Relaxed structures: Co6NiTa2Si2

In Co6NiTa2Si2, every Si atom was replaced by Ti, V or Sn. Each began in the structure of Co6NiTa2Si2, and the atoms and the lattice relaxed within its symmetry.

Co6NiTa2Si2 (P3m1), unstable to distortion according to a learned potential, relaxed in BEEF-vdW (VASP):
{"group": "P3m1", "cell": {"a": 3.975, "c": 9.924}, "sites": [["Co", "1a", 0, 0, 0.1222], ["Co", "1a", 0, 0, 0.6224], ["Co", "1a", 0, 0, 0.8682], ["Co", "1b", "1/3", "2/3", 0.2781], ["Co", "1b", "1/3", "2/3", 0.7413], ["Co", "1c", "2/3", "1/3", 0.4876], ["Ni", "1a", 0, 0, 0.3797], ["Si", "1b", "1/3", "2/3", 0.5119], ["Si", "1c", "2/3", "1/3", 0.7769], ["Ta", "1b", "1/3", "2/3", 0.9942], ["Ta", "1c", "2/3", "1/3", 0.2173]]}

Co6NiTa2Si2 (P3m1), unstable to distortion according to a learned potential, relaxed in r2SCAN+rVV10 (our DFT code):
{"group": "P3m1", "cell": {"a": 3.921, "c": 9.783}, "sites": [["Co", "1a", 0, 0, 0.1233], ["Co", "1a", 0, 0, 0.6222], ["Co", "1a", 0, 0, 0.8661], ["Co", "1b", "1/3", "2/3", 0.2776], ["Co", "1b", "1/3", "2/3", 0.741], ["Co", "1c", "2/3", "1/3", 0.4893], ["Ni", "1a", 0, 0, 0.3807], ["Si", "1b", "1/3", "2/3", 0.5112], ["Si", "1c", "2/3", "1/3", 0.7759], ["Ta", "1b", "1/3", "2/3", 0.994], ["Ta", "1c", "2/3", "1/3", 0.2186]]}

Co6NiTa2Si2 (P3m1), unstable to distortion according to a learned potential, relaxed in HSE06 (our DFT code):
{"group": "P3m1", "cell": {"a": 3.915, "c": 9.775}, "sites": [["Co", "1a", 0, 0, 0.1239], ["Co", "1a", 0, 0, 0.6209], ["Co", "1a", 0, 0, 0.8617], ["Co", "1b", "1/3", "2/3", 0.28], ["Co", "1b", "1/3", "2/3", 0.7427], ["Co", "1c", "2/3", "1/3", 0.4867], ["Ni", "1a", 0, 0, 0.3798], ["Si", "1b", "1/3", "2/3", 0.5138], ["Si", "1c", "2/3", "1/3", 0.778], ["Ta", "1b", "1/3", "2/3", 0.9935], ["Ta", "1c", "2/3", "1/3", 0.219]]}

Co6NiTa2Ti2 (P3m1), relaxed in PBEsol (our DFT code):
{"group": "P3m1", "cell": {"a": 4.026, "c": 9.83}, "sites": [["Co", "1a", 0, 0, 0.1239], ["Co", "1a", 0, 0, 0.6275], ["Co", "1a", 0, 0, 0.8792], ["Co", "1b", "1/3", "2/3", 0.2678], ["Co", "1b", "1/3", "2/3", 0.7575], ["Co", "1c", "2/3", "1/3", 0.4791], ["Ni", "1a", 0, 0, 0.3753], ["Ta", "1b", "1/3", "2/3", 0.9994], ["Ta", "1c", "2/3", "1/3", 0.2219], ["Ti", "1b", "1/3", "2/3", 0.5186], ["Ti", "1c", "2/3", "1/3", 0.7499]]}

Co6NiTa2Ti2 (P3m1), relaxed in BEEF-vdW (VASP):
{"group": "P3m1", "cell": {"a": 4.086, "c": 9.98}, "sites": [["Co", "1a", 0, 0, 0.1237], ["Co", "1a", 0, 0, 0.6278], ["Co", "1a", 0, 0, 0.8798], ["Co", "1b", "1/3", "2/3", 0.2682], ["Co", "1b", "1/3", "2/3", 0.7578], ["Co", "1c", "2/3", "1/3", 0.4787], ["Ni", "1a", 0, 0, 0.3751], ["Ta", "1b", "1/3", "2/3", 0], ["Ta", "1c", "2/3", "1/3", 0.2208], ["Ti", "1b", "1/3", "2/3", 0.5187], ["Ti", "1c", "2/3", "1/3", 0.7496]]}

Co6NiTa2Ti2 (P3m1), relaxed in r2SCAN+rVV10 (our DFT code):
{"group": "P3m1", "cell": {"a": 4.029, "c": 9.851}, "sites": [["Co", "1a", 0, 0, 0.1243], ["Co", "1a", 0, 0, 0.6274], ["Co", "1a", 0, 0, 0.8794], ["Co", "1b", "1/3", "2/3", 0.2686], ["Co", "1b", "1/3", "2/3", 0.7584], ["Co", "1c", "2/3", "1/3", 0.4779], ["Ni", "1a", 0, 0, 0.3754], ["Ta", "1b", "1/3", "2/3", 0.9994], ["Ta", "1c", "2/3", "1/3", 0.2214], ["Ti", "1b", "1/3", "2/3", 0.5193], ["Ti", "1c", "2/3", "1/3", 0.7485]]}

Co6NiTa2Ti2 (P3m1), relaxed in HSE06 (our DFT code):
{"group": "P3m1", "cell": {"a": 4.01, "c": 9.913}, "sites": [["Co", "1a", 0, 0, 0.1249], ["Co", "1a", 0, 0, 0.628], ["Co", "1a", 0, 0, 0.8763], ["Co", "1b", "1/3", "2/3", 0.2702], ["Co", "1b", "1/3", "2/3", 0.7598], ["Co", "1c", "2/3", "1/3", 0.4763], ["Ni", "1a", 0, 0, 0.3751], ["Ta", "1b", "1/3", "2/3", 0.9985], ["Ta", "1c", "2/3", "1/3", 0.221], ["Ti", "1b", "1/3", "2/3", 0.5213], ["Ti", "1c", "2/3", "1/3", 0.7487]]}

Co6NiTa2V2 (P3m1), relaxed in PBEsol (our DFT code):
{"group": "P3m1", "cell": {"a": 3.967, "c": 9.795}, "sites": [["Co", "1a", 0, 0, 0.1247], ["Co", "1a", 0, 0, 0.6276], ["Co", "1a", 0, 0, 0.8717], ["Co", "1b", "1/3", "2/3", 0.2755], ["Co", "1b", "1/3", "2/3", 0.7515], ["Co", "1c", "2/3", "1/3", 0.4849], ["Ni", "1a", 0, 0, 0.381], ["Ta", "1b", "1/3", "2/3", 0.997], ["Ta", "1c", "2/3", "1/3", 0.2186], ["V", "1b", "1/3", "2/3", 0.5182], ["V", "1c", "2/3", "1/3", 0.7494]]}

Co6NiTa2V2 (P3m1), relaxed in BEEF-vdW (VASP):
{"group": "P3m1", "cell": {"a": 4.025, "c": 9.937}, "sites": [["Co", "1a", 0, 0, 0.1243], ["Co", "1a", 0, 0, 0.6278], ["Co", "1a", 0, 0, 0.8725], ["Co", "1b", "1/3", "2/3", 0.2755], ["Co", "1b", "1/3", "2/3", 0.7517], ["Co", "1c", "2/3", "1/3", 0.4848], ["Ni", "1a", 0, 0, 0.3805], ["Ta", "1b", "1/3", "2/3", 0.9975], ["Ta", "1c", "2/3", "1/3", 0.218], ["V", "1b", "1/3", "2/3", 0.5185], ["V", "1c", "2/3", "1/3", 0.7489]]}

Co6NiTa2V2 (P3m1), relaxed in r2SCAN+rVV10 (our DFT code):
{"group": "P3m1", "cell": {"a": 3.966, "c": 9.81}, "sites": [["Co", "1a", 0, 0, 0.1252], ["Co", "1a", 0, 0, 0.6272], ["Co", "1a", 0, 0, 0.8704], ["Co", "1b", "1/3", "2/3", 0.2764], ["Co", "1b", "1/3", "2/3", 0.7517], ["Co", "1c", "2/3", "1/3", 0.4851], ["Ni", "1a", 0, 0, 0.381], ["Ta", "1b", "1/3", "2/3", 0.9971], ["Ta", "1c", "2/3", "1/3", 0.2185], ["V", "1b", "1/3", "2/3", 0.5186], ["V", "1c", "2/3", "1/3", 0.7488]]}

Co6NiTa2V2 (P3m1), relaxed in HSE06 (our DFT code):
{"group": "P3m1", "cell": {"a": 3.949, "c": 9.86}, "sites": [["Co", "1a", 0, 0, 0.1249], ["Co", "1a", 0, 0, 0.6278], ["Co", "1a", 0, 0, 0.865], ["Co", "1b", "1/3", "2/3", 0.2772], ["Co", "1b", "1/3", "2/3", 0.7534], ["Co", "1c", "2/3", "1/3", 0.4866], ["Ni", "1a", 0, 0, 0.3814], ["Ta", "1b", "1/3", "2/3", 0.9982], ["Ta", "1c", "2/3", "1/3", 0.2182], ["V", "1b", "1/3", "2/3", 0.52], ["V", "1c", "2/3", "1/3", 0.7473]]}

Co6NiTa2Sn2 (P3m1), relaxed in PBEsol (our DFT code):
{"group": "P3m1", "cell": {"a": 4.117, "c": 10.06}, "sites": [["Co", "1a", 0, 0, 0.1262], ["Co", "1a", 0, 0, 0.6271], ["Co", "1a", 0, 0, 0.8886], ["Co", "1b", "1/3", "2/3", 0.2625], ["Co", "1b", "1/3", "2/3", 0.7616], ["Co", "1c", "2/3", "1/3", 0.4497], ["Ni", "1a", 0, 0, 0.3694], ["Sn", "1b", "1/3", "2/3", 0.5178], ["Sn", "1c", "2/3", "1/3", 0.7825], ["Ta", "1b", "1/3", "2/3", 0.0045], ["Ta", "1c", "2/3", "1/3", 0.21]]}

Co6NiTa2Sn2 (P3m1), relaxed in BEEF-vdW (VASP):
{"group": "P3m1", "cell": {"a": 4.182, "c": 10.236}, "sites": [["Co", "1a", 0, 0, 0.1267], ["Co", "1a", 0, 0, 0.6283], ["Co", "1a", 0, 0, 0.8903], ["Co", "1b", "1/3", "2/3", 0.2627], ["Co", "1b", "1/3", "2/3", 0.762], ["Co", "1c", "2/3", "1/3", 0.445], ["Ni", "1a", 0, 0, 0.3694], ["Sn", "1b", "1/3", "2/3", 0.5182], ["Sn", "1c", "2/3", "1/3", 0.7856], ["Ta", "1b", "1/3", "2/3", 0.0049], ["Ta", "1c", "2/3", "1/3", 0.2069]]}

Co6NiTa2Sn2 (P3m1), relaxed in r2SCAN+rVV10 (our DFT code):
{"group": "P3m1", "cell": {"a": 4.117, "c": 10.072}, "sites": [["Co", "1a", 0, 0, 0.1268], ["Co", "1a", 0, 0, 0.627], ["Co", "1a", 0, 0, 0.8881], ["Co", "1b", "1/3", "2/3", 0.2632], ["Co", "1b", "1/3", "2/3", 0.7607], ["Co", "1c", "2/3", "1/3", 0.4484], ["Ni", "1a", 0, 0, 0.3701], ["Sn", "1b", "1/3", "2/3", 0.5177], ["Sn", "1c", "2/3", "1/3", 0.7844], ["Ta", "1b", "1/3", "2/3", 0.0042], ["Ta", "1c", "2/3", "1/3", 0.2094]]}

Co6NiTa2Sn2 (P3m1), relaxed in HSE06 (our DFT code):
{"group": "P3m1", "cell": {"a": 4.11, "c": 10.045}, "sites": [["Co", "1a", 0, 0, 0.1276], ["Co", "1a", 0, 0, 0.6263], ["Co", "1a", 0, 0, 0.8891], ["Co", "1b", "1/3", "2/3", 0.2635], ["Co", "1b", "1/3", "2/3", 0.7627], ["Co", "1c", "2/3", "1/3", 0.4544], ["Ni", "1a", 0, 0, 0.37], ["Sn", "1b", "1/3", "2/3", 0.5174], ["Sn", "1c", "2/3", "1/3", 0.7753], ["Ta", "1b", "1/3", "2/3", 0.0024], ["Ta", "1c", "2/3", "1/3", 0.2114]]}
